Relaxed structures: In3GaP4

In In3GaP4, one In atom in 12 (site 3 of 3) was replaced by Zn or Sn. All runs used one cell of 32 atoms, in which the atoms and the lattice relaxed.

In3GaP4 (I212121), relaxed in r2SCAN:
{"group": "I2_12_12_1", "cell": {"a": 5.788, "b": 5.805, "c": 23.116}, "sites": [["Ga", "4c", 0, 0.25, 0.0597], ["In", "4c", 0, 0.25, 0.3133], ["In", "4c", 0, 0.25, 0.5601], ["In", "4c", 0, 0.25, 0.8169], ["P", "4a", 0.2423, 0, 0.75], ["P", "4b", 0.25, 0.0242, 0], ["P", "8d", 0.2332, 0.4909, 0.1197]]}

In3GaP4 (I212121), relaxed in r2SCAN+rVV10:
{"group": "I2_12_12_1", "cell": {"a": 5.768, "b": 5.785, "c": 23.035}, "sites": [["Ga", "4c", 0, 0.25, 0.9403], ["In", "4c", 0, 0.25, 0.1829], ["In", "4c", 0, 0.25, 0.4399], ["In", "4c", 0, 0.25, 0.6869], ["P", "4a", 0.2418, 0.5, 0.25], ["P", "4b", 0.25, 0.4757, 0], ["P", "8d", 0.2328, 0.0089, 0.8804]]}

In3GaP4 (I212121), relaxed in HSE06:
{"group": "I2_12_12_1", "cell": {"a": 5.785, "b": 5.8, "c": 23.144}, "sites": [["Ga", "4c", 0, 0.25, 0.0599], ["In", "4c", 0, 0.25, 0.3133], ["In", "4c", 0, 0.25, 0.5602], ["In", "4c", 0, 0.25, 0.8166], ["P", "4a", 0.243, 0, 0.75], ["P", "4b", 0.25, 0.023, 0], ["P", "8d", 0.2343, 0.4913, 0.1199]]}

Zn substituting for In (site 3 of 3) in In3GaP4 (I212121), 1 in 12, relaxed in r2SCAN:
32
Lattice="5.7406 5.7592 0 5.7338 -5.7524 0 -2.8703 -2.8796 -11.5647" pbc="T T T"
P 1.434 -5.892 -11.557
P 4.299 -2.739 -11.557
P -1.424 -2.729 -11.545
P 1.422 -0.149 -11.545
Ga 2.885 -7.16 -10.144
In 0.034 -4.295 -10.134
In 5.698 -4.335 -10.134
Ga 2.848 -1.47 -10.144
P 7.257 -2.817 -8.797
P 4.215 -0.054 -8.797
P 4.128 -5.736 -8.711
P 1.604 -2.894 -8.711
In -0.001 -1.439 -7.362
Zn 2.866 -4.315 -7.257
In 5.736 -1.436 -7.284
In 2.869 1.441 -7.247
P 4.262 -2.958 -5.877
P 7.211 0.087 -5.877
P 1.385 -0.005 -5.786
P 4.354 2.886 -5.786
In 2.887 -1.474 -4.357
In 8.585 -1.397 -4.357
In 5.697 -4.291 -4.274
In 5.776 1.42 -4.274
P 7.26 -2.919 -2.797
P 4.213 0.048 -2.797
P 9.946 0.055 -2.764
P 7.267 2.833 -2.764
In 5.736 -1.436 -1.394
Ga 2.869 1.441 -1.399
Ga 8.607 1.444 -1.376
In 5.74 4.32 -1.362

Zn substituting for In (site 3 of 3) in In3GaP4 (I212121), 1 in 12, relaxed in PBEsol:
32
Lattice="5.7159 5.7327 0 5.7083 -5.7251 0 -2.858 -2.8663 -11.512" pbc="T T T"
P 1.427 -5.862 -11.503
P -1.418 -2.717 -11.492
P 4.28 -2.727 -11.503
P 1.416 -0.147 -11.492
Ga 2.873 -7.125 -10.095
In 0.034 -4.273 -10.085
In 5.673 -4.317 -10.085
Ga 2.833 -1.465 -10.095
P 7.225 -2.805 -8.755
P 4.198 -0.052 -8.755
P 4.105 -5.702 -8.662
P 1.601 -2.888 -8.662
In -0.001 -1.432 -7.335
Zn 2.853 -4.295 -7.221
In 5.711 -1.428 -7.248
In 2.857 1.434 -7.209
P 4.241 -2.95 -5.857
P 7.182 0.093 -5.857
P 1.375 -0.006 -5.759
P 4.339 2.874 -5.759
In 5.67 -4.269 -4.253
In 2.876 -1.469 -4.343
In 8.547 -1.388 -4.343
In 5.752 1.413 -4.253
P 7.228 -2.902 -2.788
P 4.194 0.045 -2.788
P 9.903 0.053 -2.754
P 7.235 2.823 -2.754
In 5.711 -1.428 -1.388
Ga 2.857 1.434 -1.396
Ga 8.569 1.438 -1.37
In 5.715 4.3 -1.355

Zn substituting for In (site 3 of 3) in In3GaP4 (I212121), 1 in 12, relaxed in HSE06:
32
Lattice="5.7443 5.7616 0 5.7508 -5.7681 0 -2.8722 -2.8808 -11.5448" pbc="T T T"
P 1.443 -5.896 -11.534
P 4.31 -2.754 -11.534
P -1.425 -2.742 -11.527
P 1.427 -0.14 -11.527
Ga 2.899 -7.179 -10.128
In 0.037 -4.301 -10.117
In 5.716 -4.349 -10.117
Ga 2.853 -1.471 -10.128
P 7.268 -2.832 -8.775
P 4.229 -0.057 -8.775
P 4.156 -5.758 -8.699
P 1.597 -2.892 -8.699
In 0.001 -1.441 -7.35
Zn 2.876 -4.325 -7.253
In 5.748 -1.444 -7.269
In 2.873 1.44 -7.236
P 4.278 -2.957 -5.851
P 7.219 0.068 -5.851
P 1.391 -0.007 -5.775
P 4.355 2.887 -5.775
In 5.717 -4.306 -4.273
In 2.892 -1.475 -4.347
In 8.604 -1.414 -4.347
In 5.779 1.417 -4.273
P 7.272 -2.932 -2.79
P 4.225 0.043 -2.79
P 9.971 0.043 -2.764
P 7.271 2.83 -2.764
In 5.748 -1.444 -1.395
Ga 2.873 1.44 -1.394
Ga 8.621 1.436 -1.378
In 5.745 4.32 -1.368

Sn substituting for In (site 3 of 3) in In3GaP4 (I212121), 1 in 12, relaxed in r2SCAN:
32
Lattice="5.8187 5.8399 0 5.7927 -5.8139 0 -2.9094 -2.9199 -11.5872" pbc="T T T"
Ga 2.876 -7.287 -10.218
In -0.017 -4.383 -10.204
In 5.803 -4.344 -10.204
Ga 2.911 -1.441 -10.218
P 4.25 -5.878 -8.835
P 1.536 -2.849 -8.835
P 7.352 -2.845 -8.82
P 4.253 -0.042 -8.82
In 5.802 -1.444 -7.374
In -0.003 -1.457 -7.328
In 2.906 1.463 -7.261
Sn 2.893 -4.364 -7.227
P 4.431 -2.858 -5.776
P 1.41 0.008 -5.797
P 7.174 -0.03 -5.776
P 4.402 2.919 -5.797
In 8.705 -1.456 -4.308
In 2.9 -1.431 -4.308
In 5.811 -4.354 -4.23
In 5.794 1.466 -4.23
P 7.354 -2.959 -2.755
P 4.251 0.071 -2.755
P 10.064 0.079 -2.786
P 7.36 2.874 -2.786
In 5.802 -1.444 -1.396
Ga 2.906 1.463 -1.36
Ga 8.712 1.476 -1.394
In 5.815 4.383 -1.399
P 4.347 -3.045 -0.011
P 1.449 0.137 0.001
P 7.258 0.158 -0.011
P 4.363 2.789 0.001

Sn substituting for In (site 3 of 3) in In3GaP4 (I212121), 1 in 12, relaxed in PBEsol:
32
Lattice="5.7912 5.8081 0 5.777 -5.7939 0 -2.8956 -2.904 -11.5335" pbc="T T T"
P -1.449 -2.767 -11.532
P 1.445 -0.134 -11.532
Ga 2.871 -7.257 -10.169
In -0.014 -4.364 -10.157
In 5.787 -4.33 -10.157
Ga 2.902 -1.438 -10.169
P 4.247 -5.859 -8.789
P 1.526 -2.835 -8.789
P 7.329 -2.843 -8.775
P 4.236 -0.044 -8.775
In -0.002 -1.45 -7.286
In 5.782 -1.443 -7.343
Sn 2.887 -4.347 -7.213
In 2.894 1.454 -7.223
P 4.404 -2.866 -5.755
P 1.405 0.007 -5.766
P 7.16 -0.021 -5.755
P 4.383 2.9 -5.766
In 8.68 -1.453 -4.292
In 2.885 -1.434 -4.292
In 5.788 -4.347 -4.209
In 5.776 1.461 -4.209
P 7.326 -2.948 -2.752
P 4.238 0.062 -2.752
P 10.026 0.066 -2.766
P 7.33 2.856 -2.766
In 5.782 -1.443 -1.394
Ga 2.894 1.454 -1.364
Ga 8.678 1.461 -1.383
In 5.789 4.358 -1.387
P 4.335 -3.032 -0.009
P 7.23 0.146 -0.009

Sn substituting for In (site 3 of 3) in In3GaP4 (I212121), 1 in 12, relaxed in r2SCAN+rVV10:
32
Lattice="5.8016 5.8232 0 5.7704 -5.792 0 -2.9008 -2.9116 -11.5407" pbc="T T T"
P -1.456 -2.773 -11.539
P 1.448 -0.131 -11.539
Ga 2.862 -7.259 -10.177
In -0.017 -4.369 -10.162
In 5.78 -4.326 -10.162
Ga 2.901 -1.436 -10.177
P 4.228 -5.854 -8.799
P 1.534 -2.842 -8.799
P 7.329 -2.834 -8.787
P 4.235 -0.039 -8.787
In 5.782 -1.436 -7.352
In -0.004 -1.452 -7.304
Sn 2.881 -4.348 -7.189
In 2.897 1.46 -7.228
P 4.419 -2.844 -5.754
P 1.402 0.008 -5.775
P 7.145 -0.028 -5.754
P 4.392 2.911 -5.775
In 2.889 -1.424 -4.294
In 8.676 -1.448 -4.294
In 5.79 -4.337 -4.209
In 5.775 1.464 -4.209
P 10.028 0.082 -2.775
P 7.338 2.869 -2.775
P 7.331 -2.945 -2.744
P 4.234 0.073 -2.744
In 5.782 -1.436 -1.392
Ga 2.897 1.46 -1.352
Ga 8.683 1.475 -1.389
In 5.798 4.371 -1.391
P 4.33 -3.034 -0.013
P 7.234 0.161 -0.013

Sn substituting for In (site 3 of 3) in In3GaP4 (I212121), 1 in 12, relaxed in HSE06:
32
Lattice="5.8077 5.8278 0 5.795 -5.8151 0 -2.9039 -2.9139 -11.6042" pbc="T T T"
Ga 2.882 -7.285 -10.229
In -0.013 -4.379 -10.218
In 5.805 -4.347 -10.218
Ga 2.91 -1.441 -10.229
P 4.264 -5.879 -8.839
P 7.343 -2.853 -8.823
P 1.528 -2.846 -8.839
P 4.256 -0.045 -8.823
In 5.8 -1.449 -7.376
Sn 2.896 -4.363 -7.255
In -0.002 -1.455 -7.328
In 2.902 1.459 -7.273
P 4.419 -2.87 -5.788
P 1.414 0.006 -5.802
P 7.181 -0.028 -5.788
P 4.39 2.911 -5.802
In 8.7 -1.463 -4.314
In 2.9 -1.435 -4.314
In 5.81 -4.358 -4.245
In 5.79 1.46 -4.245
P 7.345 -2.962 -2.766
P 4.255 0.064 -2.766
P 10.06 0.066 -2.794
P 7.347 2.864 -2.794
In 5.8 -1.449 -1.402
Ga 2.902 1.459 -1.368
Ga 8.704 1.465 -1.397
In 5.806 4.372 -1.409
P 4.348 -3.039 -0.008
P 1.447 0.127 0
P 7.252 0.141 -0.008
P 4.358 2.79 0
